Relaxed structures from a DFT study of Er on Si's site in GeSi (F-43m)

They can include metastable forms and reference structures, such as a clean host or a free molecule. Learned potentials proposed many of the starting structures, and made any amorphous part.

A periodic cell (ErGe27Si26, charge -1), relaxed in r2SCAN:
54
Lattice="-8.3202 0 8.3202 0 8.3202 8.3202 -8.3202 8.3202 0" pbc="T T T"
Ge -5.598 8.111 2.718
Ge -0.261 2.778 2.78
Si -4.17 4.17 4.148
Si -6.957 6.868 4.155
Si -9.796 9.694 4.184
Ge -5.548 5.57 5.53
Ge -8.355 8.285 5.508
Ge -5.582 11.034 5.489
Ge -2.766 2.797 5.551
Si -6.948 4.196 6.844
Si -12.452 9.696 6.842
Si -9.741 6.899 6.898
Si -4.144 6.943 6.929
Si -6.969 9.675 6.904
Si -9.696 12.517 6.942
Ge -5.526 2.788 8.056
Ge -8.347 5.508 8.292
Ge -11.131 8.284 8.284
Ge -5.562 8.306 8.307
Ge -2.77 11.05 8.286
Ge -8.336 11.073 8.305
Ge -5.561 13.828 8.271
Ge -10.988 13.979 8.336
Ge -16.272 8.634 8.691
Si -12.423 12.521 9.562
Si -9.795 4.195 9.688
Si -12.482 6.865 9.682
Si -6.966 6.912 9.675
Si -9.736 9.675 9.672
Si -4.167 9.696 9.699
Si -6.948 12.47 9.693
Si -9.575 15.385 9.691
Er -14.379 10.667 10.574
Ge -5.587 5.497 11.055
Ge -11.106 5.57 11.091
Ge -8.334 8.306 11.08
Ge -11.15 11.033 11.063
Ge -5.558 11.08 11.083
Ge -8.368 13.828 11.08
Ge -11.116 16.593 11.078
Si -9.71 6.941 12.498
Si -12.466 9.5 12.497
Si -6.942 9.697 12.474
Si -9.742 12.414 12.454
Si -15.406 12.515 12.53
Si -12.513 15.201 12.452
Ge -11.127 13.803 13.834
Ge -13.885 16.595 13.848
Ge -8.353 11.049 13.873
Ge -10.997 8.342 13.963
Ge -16.622 13.975 13.97
Si -12.509 12.413 15.216
Si -9.557 9.629 15.405
Si -15.272 15.383 15.386

A periodic cell (ErGe27Si26, charge -1), relaxed in r2SCAN:
54
Lattice="-8.3202 0 8.3202 0 8.3202 8.3202 -8.3202 8.3202 0" pbc="T T T"
Ge -5.518 2.793 2.787
Ge -8.307 5.528 2.805
Ge -11.077 8.356 2.841
Ge -8.297 11.059 2.851
Si -6.894 6.958 4.125
Si -4.123 4.182 4.181
Si -9.691 9.751 4.225
Ge -8.288 2.784 5.548
Ge -5.545 5.571 5.53
Ge -8.294 8.296 5.55
Ge -11.065 5.527 5.561
Ge -13.788 8.356 5.556
Ge -11.041 11.133 5.593
Si -6.855 4.154 6.948
Si -4.144 6.941 6.933
Si -6.916 9.709 6.93
Si -12.406 9.75 6.942
Si -9.665 6.912 6.955
Si -9.664 12.552 6.963
Ge -0.748 7.544 7.562
Ge -11.077 2.789 8.341
Ge -13.821 5.529 8.322
Ge -8.279 5.508 8.343
Ge -11.072 8.293 8.326
Ge -5.53 8.318 8.326
Ge -13.789 11.058 8.33
Ge -8.303 11.097 8.32
Ge -11.099 13.881 8.383
Er -15.922 9.561 9.034
Si -6.902 6.925 9.72
Si -12.494 6.957 9.73
Si -9.691 9.706 9.705
Si -4.142 9.707 9.724
Si -12.49 12.468 9.705
Si -6.917 12.489 9.709
Si -9.671 4.155 9.771
Si -9.712 15.265 9.795
Ge -14.081 8.36 10.859
Ge -11.09 5.572 11.082
Ge -8.294 8.317 11.092
Ge -11.122 11.056 11.085
Ge -13.844 13.839 11.105
Si -12.618 9.644 12.325
Si -9.689 6.946 12.482
Si -6.9 9.707 12.484
Si -9.717 12.449 12.468
Si -15.243 12.472 12.463
Si -12.453 15.247 12.497
Ge -11.187 8.342 13.759
Ge -13.856 11.059 13.82
Ge -16.566 13.887 13.853
Si -9.8 9.738 15.149
Si -12.478 12.451 15.231
Si -15.155 15.268 15.243

A periodic cell (ErGe27Si26, charge -1), relaxed in r2SCAN:
54
Lattice="-8.3202 0 8.3202 0 8.3202 8.3202 -8.3202 8.3202 0" pbc="T T T"
Ge -2.752 2.797 0.053
Ge -5.52 2.797 2.816
Ge -8.311 5.53 2.829
Ge -11.067 8.365 2.865
Ge -8.276 11.107 2.909
Si -4.125 4.183 4.213
Si -6.896 6.956 4.156
Si -9.679 9.762 4.251
Ge -8.296 2.79 5.57
Ge -11.061 5.532 5.583
Ge -5.548 5.572 5.561
Ge -8.293 8.301 5.579
Ge -13.789 8.356 5.572
Ge -11.047 11.127 5.622
Si -6.866 4.161 6.964
Si -9.669 6.92 6.981
Si -4.146 6.944 6.959
Si -12.42 9.741 6.969
Si -6.915 9.715 6.958
Si -9.67 12.551 6.99
Ge -0.75 7.541 7.574
Ge -13.853 11.027 8.346
Ge -8.306 11.1 8.348
Ge -13.819 5.536 8.354
Ge -8.28 5.515 8.364
Ge -11.078 8.295 8.354
Ge -5.529 8.324 8.354
Ge -11.116 13.87 8.406
Er -15.979 9.52 9.145
Si -6.902 6.929 9.744
Si -9.699 9.71 9.731
Si -12.52 12.444 9.712
Si -6.918 12.492 9.735
Si -9.66 4.163 9.803
Si -12.49 6.957 9.765
Si -4.141 9.714 9.751
Si -9.719 15.261 9.812
Ge -14.071 8.355 10.898
Ge -11.086 5.571 11.118
Ge -8.298 8.321 11.115
Ge -11.137 11.057 11.104
Ge -13.835 13.846 11.125
Si -12.619 9.646 12.36
Si -9.687 6.952 12.512
Si -6.907 9.71 12.509
Si -9.724 12.447 12.484
Si -15.224 12.505 12.515
Si -12.447 15.254 12.519
Ge -11.184 8.348 13.792
Ge -13.848 11.068 13.858
Ge -16.566 13.9 13.896
Si -9.796 9.747 15.181
Si -12.469 12.463 15.265
Si -15.146 15.278 15.276

A periodic cell (ErGe27Si26, charge +1), relaxed in r2SCAN:
54
Lattice="-8.3202 0 8.3202 0 8.3202 8.3202 -8.3202 8.3202 0" pbc="T T T"
Er -7.938 8.768 2.368
Ge -2.723 0.035 2.72
Ge -5.507 2.776 2.731
Ge -8.241 5.575 2.731
Si -4.143 4.159 4.133
Si -6.755 6.912 4.17
Si -9.748 9.794 4.237
Ge -11.022 5.558 5.506
Ge -8.232 8.351 5.519
Ge -2.85 2.825 5.642
Ge -5.495 5.47 5.611
Si -9.624 6.939 6.87
Si -4.12 6.942 6.909
Si -6.858 9.746 6.912
Si -9.665 12.476 6.942
Si -6.908 4.056 6.998
Si -12.515 9.622 6.996
Ge -11.04 2.79 8.271
Ge -2.822 5.472 8.287
Ge -13.802 5.595 8.279
Ge -8.274 5.555 8.287
Ge -10.988 8.303 8.284
Ge -5.503 8.323 8.295
Ge -8.258 11.103 8.31
Ge -14.011 10.854 8.49
Si -4.113 9.739 9.65
Si -9.7 15.212 9.581
Si -9.722 4.233 9.664
Si -12.369 6.936 9.673
Si -6.884 6.933 9.68
Si -9.641 9.712 9.684
Si -12.529 12.376 9.718
Si -6.855 12.514 9.656
Ge -13.632 8.442 10.973
Ge -8.325 3.063 11.14
Ge -11.078 5.563 11.093
Ge -8.27 8.31 11.062
Ge -11.007 11.107 11.075
Ge -13.811 13.885 11.076
Si -9.662 6.934 12.45
Si -6.885 9.708 12.432
Si -9.634 12.519 12.436
Si -12.386 15.256 12.429
Si -12.372 9.735 12.483
Si -15.188 12.569 12.533
Ge -11.05 8.306 13.826
Ge -5.478 8.307 13.782
Ge -13.798 11.114 13.838
Ge -8.273 11.103 13.803
Ge -8.311 5.57 13.877
Si -9.704 9.734 15.146
Si -12.422 12.516 15.22
Si -15.188 15.251 15.153
Ge -8.188 8.438 16.385

A periodic cell (ErGe27Si26, atomic moments summing to 0.6 μB), relaxed in r2SCAN:
54
Lattice="-8.3202 0 8.3202 0 8.3202 8.3202 -8.3202 8.3202 0" pbc="T T T"
Ge -2.817 2.813 0.046
Ge -5.597 5.593 0.062
Ge -2.842 0.014 2.837
Ge -5.588 2.801 2.807
Ge -2.715 5.492 2.808
Ge -8.373 5.606 2.829
Ge -5.661 8.424 2.989
Si -9.635 9.699 4.089
Si -4.185 4.19 4.178
Si -6.977 6.958 4.255
Ge -2.685 2.821 5.462
Ge -0.029 5.493 5.491
Ge -5.605 0.04 5.6
Ge -8.369 2.812 5.608
Ge -11.145 5.575 5.613
Ge -5.563 5.593 5.558
Ge -8.376 8.336 5.616
Ge -2.806 8.347 5.577
Ge -5.585 11.137 5.597
Si -6.966 4.26 6.919
Si -12.41 9.832 6.882
Si -9.764 6.96 7.003
Si -4.189 6.971 6.966
Si -6.967 9.737 6.973
Si -9.715 12.507 6.959
Ge -5.517 3.052 8.305
Ge -2.78 5.586 8.336
Ge -8.36 5.567 8.367
Ge -5.584 8.346 8.361
Ge -11.135 8.357 8.392
Ge -0.226 8.418 8.431
Ge -8.347 11.12 8.365
Er -14.275 8.801 8.713
Si -6.966 6.96 9.746
Si -4.197 9.736 9.747
Si -9.633 4.08 9.758
Si -9.744 9.763 9.768
Si -6.989 12.531 9.768
Si -12.458 12.584 9.751
Si -9.805 15.275 9.755
Si -12.479 6.919 9.889
Ge -16.437 10.858 10.898
Ge -5.585 5.574 11.145
Ge -8.349 8.352 11.133
Ge -11.146 11.134 11.15
Si -15.295 12.403 12.412
Si -9.735 6.965 12.513
Si -6.985 9.762 12.531
Si -9.75 12.525 12.532
Si -12.499 9.743 12.572
Si -12.538 15.281 12.553
Si -9.8 9.744 15.27
Si -12.534 12.522 15.319
Si -15.418 15.229 15.258

A periodic cell (ErGe27Si26, charge +1), relaxed in HSE06:
54
Lattice="-8.3202 0 8.3202 0 8.3202 8.3202 -8.3202 8.3202 0" pbc="T T T"
Ge -8.317 5.546 2.773
Ge -2.838 5.611 2.774
Ge -0.472 2.95 3.248
Si -4.192 4.167 4.125
Si -6.921 6.997 4.082
Si -9.832 9.491 4.288
Ge -2.773 2.836 5.55
Ge -5.544 5.614 5.476
Ge -8.286 8.229 5.613
Ge -5.529 11.024 5.558
Ge -8.318 13.935 5.617
Si -6.903 4.148 6.829
Si -12.349 9.487 6.812
Si -4.147 6.926 6.921
Si -9.684 6.808 6.952
Si -6.935 9.684 6.957
Si -9.67 12.489 6.969
Ge -5.063 2.959 7.838
Ge -13.864 5.545 8.319
Ge -5.543 8.277 8.319
Ge -2.783 11.026 8.304
Ge -8.302 11.076 8.337
Ge -11.021 13.936 8.319
Ge -8.27 5.438 8.364
Ge -11.019 8.226 8.354
Ge -16.501 8.466 8.459
Si -9.802 4.146 9.731
Si -6.931 6.901 9.705
Si -12.551 6.992 9.716
Si -9.68 9.683 9.705
Si -4.18 9.683 9.709
Er -15.249 10.727 9.702
Si -12.378 12.466 9.681
Si -6.931 12.492 9.706
Si -9.63 15.316 9.699
Ge -14.003 8.464 10.948
Ge -13.915 13.754 11.045
Ge -2.841 8.228 11.065
Ge -8.316 8.276 11.095
Ge -11.077 11.025 11.11
Ge -5.561 11.075 11.076
Si -12.508 9.625 12.447
Si -9.715 6.926 12.49
Si -6.926 9.682 12.458
Si -9.687 12.451 12.465
Si -12.501 15.125 12.458
Si -15.281 12.464 12.581
Ge -5.572 8.228 13.8
Ge -11.093 8.322 13.864
Ge -8.331 11.024 13.855
Ge -11.092 13.783 13.866
Si -9.677 9.625 15.282
Si -12.494 12.45 15.268
Si -15.26 15.316 15.33

A periodic cell (ErGe27Si26, net moment 1 μB), relaxed in HSE06:
54
Lattice="-8.3202 0 8.3202 0 8.3202 8.3202 -8.3202 8.3202 0" pbc="T T T"
Ge -8.318 5.547 2.774
Ge -2.817 5.542 2.789
Ge -8.527 11.086 2.994
Si -6.936 7.021 4.076
Si -4.189 4.147 4.17
Si -9.801 9.611 4.255
Ge -5.573 5.631 5.463
Ge -5.543 11.041 5.544
Ge -8.318 8.275 5.575
Ge -2.784 8.305 5.555
Ge -11.144 11.068 5.594
Ge -8.337 13.859 5.599
Si -6.97 4.209 6.839
Si -9.694 6.86 6.946
Si -4.167 6.923 6.94
Si -12.474 9.523 6.929
Si -6.945 9.691 6.946
Si -9.726 12.466 6.966
Ge -4.853 3.35 7.631
Ge -5.554 8.301 8.327
Ge -2.768 11.042 8.322
Ge -8.321 11.078 8.333
Ge -5.543 13.85 8.32
Ge -8.322 5.48 8.383
Ge -11.057 8.229 8.372
Ge -16.501 8.408 8.416
Ge -11.017 13.949 8.351
Er -14.994 10.594 9.422
Si -12.52 6.931 9.749
Si -6.939 6.92 9.715
Si -9.696 9.684 9.71
Si -4.172 9.689 9.719
Si -6.936 12.48 9.709
Si -9.63 15.336 9.717
Si -9.759 4.125 9.763
Si -12.396 12.525 9.753
Ge -13.961 8.419 10.945
Ge -8.337 8.279 11.113
Ge -11.086 11.032 11.122
Ge -5.559 11.077 11.092
Ge -13.932 13.803 11.104
Ge -11.125 16.594 11.097
Si -9.725 6.9 12.503
Si -12.512 9.622 12.459
Si -6.933 9.682 12.472
Si -15.307 12.449 12.544
Si -9.698 12.472 12.478
Si -12.493 15.179 12.474
Ge -13.918 16.546 13.837
Ge -8.343 11.028 13.866
Ge -11.103 13.81 13.88
Si -9.689 9.62 15.288
Si -12.491 12.435 15.268
Si -15.295 15.248 15.297

A periodic cell (ErGe27Si26, charge -1), relaxed in HSE06:
54
Lattice="-8.3202 0 8.3202 0 8.3202 8.3202 -8.3202 8.3202 0" pbc="T T T"
Ge -2.831 5.508 2.807
Ge -8.343 11.033 2.815
Si -6.937 7 4.096
Si -4.191 4.129 4.21
Si -9.706 9.658 4.16
Ge -5.602 5.604 5.502
Ge -11.099 10.999 5.544
Ge -5.559 11.046 5.546
Ge -8.328 8.281 5.558
Ge -2.798 8.295 5.571
Ge -8.358 13.823 5.615
Si -7.01 4.196 6.914
Si -9.712 6.889 6.95
Si -6.957 9.688 6.949
Si -4.185 6.92 6.959
Si -12.504 9.591 6.954
Si -9.773 12.448 6.967
Ge -4.704 3.598 7.486
Ge -5.569 8.302 8.342
Ge -2.768 11.043 8.342
Ge -8.344 11.073 8.334
Ge -5.553 13.844 8.333
Ge -8.373 5.501 8.401
Ge -11.095 8.245 8.366
Ge -16.522 8.364 8.415
Ge -11.063 13.918 8.386
Er -14.789 10.445 9.204
Si -6.957 6.918 9.737
Si -9.725 9.686 9.722
Si -4.177 9.684 9.733
Si -6.948 12.463 9.72
Si -9.652 15.311 9.72
Si -9.755 4.121 9.795
Si -12.509 6.91 9.766
Si -12.478 12.508 9.797
Ge -13.956 8.382 10.964
Ge -8.357 8.285 11.129
Ge -11.118 11.038 11.137
Ge -5.564 11.07 11.115
Ge -8.327 13.855 11.107
Ge -11.105 16.603 11.107
Ge -13.947 13.827 11.162
Si -9.739 6.886 12.518
Si -12.525 9.61 12.476
Si -6.947 9.68 12.5
Si -15.336 12.447 12.545
Si -9.711 12.464 12.494
Si -12.493 15.21 12.497
Ge -8.358 11.03 13.9
Ge -11.112 13.816 13.893
Ge -13.917 16.559 13.875
Si -9.704 9.606 15.304
Si -12.499 12.428 15.281
Si -15.313 15.222 15.288

A periodic cell (ErGe27Si26, charge +1), relaxed in DD-RSH-CAM:
54
Lattice="-8.3202 0 8.3202 0 8.3202 8.3202 -8.3202 8.3202 0" pbc="T T T"
Ge -8.321 5.545 2.777
Ge -0.488 2.952 3.263
Si -4.189 4.173 4.128
Si -6.913 7.006 4.066
Si -9.834 9.472 4.29
Ge -2.772 2.829 5.549
Ge -5.554 5.617 5.474
Ge -8.277 8.22 5.613
Ge -5.525 11.017 5.551
Si -6.904 4.143 6.83
Si -12.347 9.469 6.811
Si -4.145 6.921 6.918
Si -9.678 6.804 6.957
Si -6.934 9.685 6.955
Si -9.672 12.495 6.966
Ge -5.049 2.961 7.823
Ge -13.86 5.544 8.315
Ge -5.539 8.276 8.315
Ge -2.777 11.019 8.3
Ge -8.302 11.079 8.335
Ge -11.019 13.941 8.327
Ge -8.264 5.432 8.37
Ge -11.018 8.216 8.363
Ge -16.474 8.494 8.487
Si -9.801 4.142 9.729
Si -6.931 6.907 9.706
Si -12.567 7.001 9.723
Si -9.681 9.685 9.705
Si -4.178 9.685 9.709
Er -15.25 10.782 9.702
Si -12.379 12.462 9.681
Si -6.931 12.498 9.707
Si -9.614 15.325 9.693
Ge -14.032 8.492 10.919
Ge -13.921 13.746 11.039
Ge -11.159 5.615 11.085
Ge -2.842 8.218 11.056
Ge -8.32 8.276 11.099
Ge -11.084 11.018 11.114
Ge -5.559 11.078 11.078
Si -12.518 9.609 12.437
Si -9.717 6.921 12.493
Si -6.926 9.684 12.46
Si -9.689 12.445 12.467
Si -12.508 15.119 12.451
Si -15.282 12.46 12.581
Ge -5.58 8.219 13.8
Ge -11.093 8.324 13.864
Ge -8.336 11.018 13.861
Ge -11.092 13.784 13.866
Ge -16.63 13.939 13.94
Si -9.667 9.61 15.292
Si -12.493 12.444 15.265
Si -15.267 15.325 15.346

A periodic cell (ErGe27Si26, net moment 1 μB), relaxed in DD-RSH-CAM:
54
Lattice="-8.3202 0 8.3202 0 8.3202 8.3202 -8.3202 8.3202 0" pbc="T T T"
Ge -8.32 5.548 2.777
Ge -2.814 5.544 2.779
Ge -8.542 11.066 3.01
Si -6.924 7.029 4.062
Si -4.181 4.149 4.169
Si -9.813 9.581 4.267
Ge -5.573 5.63 5.46
Ge -5.537 11.035 5.539
Ge -8.308 8.258 5.58
Ge -2.783 8.309 5.554
Ge -11.148 11.056 5.597
Ge -8.328 13.86 5.598
Si -6.971 4.206 6.842
Si -4.163 6.921 6.936
Si -12.49 9.516 6.943
Si -6.944 9.692 6.944
Si -9.698 6.857 6.951
Si -9.727 12.467 6.958
Ge -4.826 3.376 7.606
Ge -5.551 8.298 8.325
Ge -2.761 11.036 8.317
Ge -8.32 11.081 8.331
Ge -5.541 13.854 8.319
Ge -8.32 5.478 8.386
Ge -11.061 8.225 8.38
Ge -16.469 8.441 8.447
Ge -11.015 13.947 8.353
Er -14.994 10.673 9.418
Si -6.941 6.924 9.717
Si -9.698 9.687 9.71
Si -4.169 9.691 9.717
Si -6.936 12.486 9.709
Si -9.616 15.343 9.705
Si -9.751 4.114 9.761
Si -12.535 6.941 9.758
Si -12.4 12.522 9.755
Ge -13.993 8.453 10.911
Ge -8.34 8.281 11.115
Ge -11.095 11.024 11.125
Ge -5.558 11.079 11.092
Ge -13.936 13.8 11.104
Ge -11.129 16.578 11.087
Si -12.525 9.605 12.448
Si -9.725 6.898 12.504
Si -6.932 9.684 12.474
Si -15.306 12.438 12.539
Si -9.697 12.463 12.477
Si -12.498 15.175 12.478
Ge -13.927 16.541 13.841
Ge -8.345 11.019 13.874
Ge -11.101 13.803 13.879
Si -9.678 9.604 15.299
Si -12.491 12.433 15.269
Si -15.304 15.257 15.312

A periodic cell (ErGe27Si26, charge -1), relaxed in DD-RSH-CAM:
54
Lattice="-8.3202 0 8.3202 0 8.3202 8.3202 -8.3202 8.3202 0" pbc="T T T"
Ge -2.83 5.507 2.802
Ge -8.346 11.019 2.821
Si -6.937 7 4.096
Si -4.188 4.13 4.208
Si -9.713 9.649 4.167
Ge -5.597 5.604 5.5
Ge -11.102 10.998 5.548
Ge -5.556 11.043 5.543
Ge -8.326 8.278 5.562
Ge -2.796 8.299 5.569
Ge -8.353 13.822 5.616
Si -7.007 4.197 6.914
Si -6.957 9.69 6.949
Si -9.711 6.888 6.952
Si -4.183 6.924 6.958
Si -12.513 9.594 6.962
Si -9.773 12.449 6.964
Ge -4.692 3.611 7.473
Ge -5.568 8.303 8.341
Ge -2.764 11.041 8.341
Ge -8.344 11.075 8.333
Ge -5.552 13.846 8.333
Ge -8.371 5.498 8.404
Ge -11.095 8.245 8.368
Ge -16.509 8.368 8.434
Ge -11.062 13.918 8.382
Er -14.784 10.478 9.195
Si -6.957 6.921 9.736
Si -9.724 9.687 9.722
Si -4.177 9.686 9.732
Si -6.947 12.465 9.718
Si -9.652 15.31 9.721
Si -9.752 4.115 9.796
Si -12.513 6.914 9.769
Si -12.479 12.507 9.794
Ge -13.976 8.388 10.951
Ge -8.358 8.284 11.131
Ge -11.122 11.034 11.138
Ge -5.563 11.072 11.114
Ge -8.328 13.852 11.108
Ge -11.109 16.599 11.106
Ge -13.95 13.824 11.161
Si -9.74 6.883 12.519
Si -12.532 9.602 12.469
Si -6.947 9.682 12.499
Si -15.336 12.442 12.543
Si -9.712 12.461 12.495
Si -12.495 15.208 12.496
Ge -8.358 11.027 13.904
Ge -11.113 13.816 13.894
Ge -13.919 16.559 13.875
Si -9.697 9.598 15.312
Si -12.499 12.427 15.281
Si -15.315 15.226 15.292

A periodic cell (ErGe27Si26, atomic moments summing to 0.6 μB), relaxed in r2SCAN:
54
Lattice="-8.3202 0 8.3202 0 8.3202 8.3202 -8.3202 8.3202 0" pbc="T T T"
Ge -2.818 5.547 2.786
Ge -8.314 5.556 2.767
Ge -8.513 11.079 2.98
Si -6.926 7.029 4.068
Si -4.188 4.148 4.169
Si -9.798 9.62 4.251
Ge -5.579 5.627 5.467
Ge -5.547 11.039 5.548
Ge -8.322 8.271 5.569
Ge -2.782 8.309 5.552
Ge -11.152 11.063 5.601
Ge -8.338 13.863 5.602
Si -6.97 4.198 6.853
Si -9.699 6.858 6.944
Si -4.161 6.922 6.934
Si -12.483 9.512 6.938
Si -6.947 9.681 6.945
Si -9.725 12.465 6.967
Ge -4.851 3.342 7.63
Ge -5.553 8.291 8.328
Ge -2.769 11.039 8.324
Ge -8.32 11.073 8.332
Ge -5.544 13.85 8.321
Ge -8.326 5.481 8.381
Ge -11.057 8.227 8.372
Ge -16.479 8.44 8.424
Ge -11.022 13.945 8.356
Er -15.001 10.606 9.428
Si -12.526 6.938 9.748
Si -6.942 6.914 9.719
Si -9.701 9.684 9.712
Si -4.169 9.68 9.721
Si -6.935 12.475 9.709
Si -9.623 15.345 9.703
Si -9.756 4.12 9.762
Si -12.41 12.515 9.754
Ge -13.972 8.451 10.923
Ge -8.336 8.283 11.112
Ge -11.086 11.039 11.123
Ge -5.558 11.072 11.093
Ge -13.931 13.801 11.11
Ge -11.119 16.589 11.1
Si -9.723 6.902 12.501
Si -12.512 9.627 12.456
Si -6.933 9.68 12.478
Si -15.308 12.443 12.544
Si -9.692 12.477 12.474
Si -12.492 15.176 12.479
Ge -13.92 16.543 13.839
Ge -8.343 11.034 13.866
Ge -11.104 13.803 13.881
Si -9.686 9.623 15.287
Si -12.493 12.431 15.271
Si -15.296 15.251 15.303
